Relaxed structures: Pt4GaSn

In Pt4GaSn, one Ga atom in 4 was replaced by Zn or Cd. All runs used one cell of 24 atoms, in which the atoms and the lattice relaxed.

Pt4GaSn (P4/mmm), relaxed in r2SCAN:
{"group": "P4/mmm", "cell": {"a": 3.948, "c": 6.912}, "sites": [["Ga", "1a", 0, 0, 0], ["Pt", "4i", 0, 0.5, 0.2313], ["Sn", "1d", 0.5, 0.5, 0.5]]}

Pt4GaSn (P4/mmm), relaxed in PBEsol:
{"group": "P4/mmm", "cell": {"a": 3.92, "c": 6.925}, "sites": [["Ga", "1a", 0, 0, 0], ["Pt", "4i", 0, 0.5, 0.2311], ["Sn", "1d", 0.5, 0.5, 0.5]]}

Pt4GaSn (P4/mmm), relaxed in HSE03:
{"group": "P4/mmm", "cell": {"a": 3.951, "c": 6.893}, "sites": [["Ga", "1a", 0, 0, 0], ["Pt", "4i", 0, 0.5, 0.2322], ["Sn", "1d", 0.5, 0.5, 0.5]]}

Pt4GaSn (P4/mmm), relaxed in HSE06:
{"group": "P4/mmm", "cell": {"a": 3.973, "c": 6.784}, "sites": [["Ga", "1a", 0, 0, 0], ["Pt", "4i", 0, 0.5, 0.2324], ["Sn", "1d", 0.5, 0.5, 0.5]]}

Zn substituting for Ga in Pt4GaSn (P4/mmm), 1 in 4, relaxed in r2SCAN:
{"group": "I4/mmm", "cell": {"a": 7.936, "c": 13.654}, "sites": [["Ga", "2b", 0, 0, 0.5], ["Ga", "4c", 0, 0.5, 0], ["Pt", "16n", 0, 0.2499, 0.3845], ["Pt", "16n", 0, 0.2501, 0.1169], ["Sn", "8f", 0.25, 0.25, 0.25], ["Zn", "2a", 0, 0, 0]]}

Zn substituting for Ga in Pt4GaSn (P4/mmm), 1 in 4, relaxed in PBEsol:
{"group": "I4/mmm", "cell": {"a": 7.864, "c": 13.733}, "sites": [["Ga", "2b", 0, 0, 0.5], ["Ga", "4c", 0, 0.5, 0], ["Pt", "16n", 0, 0.2499, 0.1166], ["Pt", "16n", 0, 0.2499, 0.3846], ["Sn", "8f", 0.25, 0.25, 0.25], ["Zn", "2a", 0, 0, 0]]}

Zn substituting for Ga in Pt4GaSn (P4/mmm), 1 in 4, relaxed in HSE03:
{"group": "I4/mmm", "cell": {"a": 7.953, "c": 13.587}, "sites": [["Ga", "2b", 0, 0, 0.5], ["Ga", "4c", 0, 0.5, 0], ["Pt", "16n", 0, 0.2498, 0.3842], ["Pt", "16n", 0, 0.2506, 0.1175], ["Sn", "8f", 0.25, 0.25, 0.25], ["Zn", "2a", 0, 0, 0]]}

Zn substituting for Ga in Pt4GaSn (P4/mmm), 1 in 4, relaxed in HSE06:
{"group": "I4/mmm", "cell": {"a": 7.96, "c": 13.525}, "sites": [["Ga", "2b", 0, 0, 0.5], ["Ga", "4c", 0, 0.5, 0], ["Pt", "16n", 0, 0.2498, 0.3842], ["Pt", "16n", 0, 0.2506, 0.1174], ["Sn", "8f", 0.25, 0.25, 0.25], ["Zn", "2a", 0, 0, 0]]}

Cd substituting for Ga in Pt4GaSn (P4/mmm), 1 in 4, relaxed in r2SCAN:
{"group": "I4/mmm", "cell": {"a": 7.871, "c": 14.212}, "sites": [["Cd", "2a", 0, 0, 0], ["Ga", "2b", 0, 0, 0.5], ["Ga", "4c", 0, 0.5, 0], ["Pt", "16n", 0, 0.2488, 0.3851], ["Pt", "16n", 0, 0.2568, 0.124], ["Sn", "8f", 0.25, 0.25, 0.25]]}

Cd substituting for Ga in Pt4GaSn (P4/mmm), 1 in 4, relaxed in PBEsol:
{"group": "I4/mmm", "cell": {"a": 7.808, "c": 14.247}, "sites": [["Cd", "2a", 0, 0, 0], ["Ga", "2b", 0, 0, 0.5], ["Ga", "4c", 0, 0.5, 0], ["Pt", "16n", 0, 0.2489, 0.3852], ["Pt", "16n", 0, 0.2561, 0.1234], ["Sn", "8f", 0.25, 0.25, 0.25]]}

Cd substituting for Ga in Pt4GaSn (P4/mmm), 1 in 4, relaxed in HSE03:
{"group": "I4/mmm", "cell": {"a": 7.873, "c": 14.201}, "sites": [["Cd", "2a", 0, 0, 0], ["Ga", "2b", 0, 0, 0.5], ["Ga", "4c", 0, 0.5, 0], ["Pt", "16n", 0, 0.2487, 0.3847], ["Pt", "16n", 0, 0.257, 0.1244], ["Sn", "8f", 0.25, 0.25, 0.25]]}

Cd substituting for Ga in Pt4GaSn (P4/mmm), 1 in 4, relaxed in HSE06:
{"group": "I4/mmm", "cell": {"a": 7.871, "c": 14.167}, "sites": [["Cd", "2a", 0, 0, 0], ["Ga", "2b", 0, 0, 0.5], ["Ga", "4c", 0, 0.5, 0], ["Pt", "16n", 0, 0.2487, 0.3847], ["Pt", "16n", 0, 0.2571, 0.1245], ["Sn", "8f", 0.25, 0.25, 0.25]]}
